Relaxed structures: Y4PTe3

In Y4PTe3, every Te atom was replaced by N or Se. Each began in the structure of Y4PTe3, and the atoms and the lattice relaxed within its symmetry.

Y4PSe3 (Pm-3m), held on the lattice of Y4PTe3, relaxed in PBE (VASP):
{"group": "Pm-3m", "cell": {"a": 6.053}, "sites": [["P", "1a", 0, 0, 0], ["Se", "3c", 0, 0.5, 0.5], ["Y", "1b", 0.5, 0.5, 0.5], ["Y", "3d", 0, 0, 0.5]]}
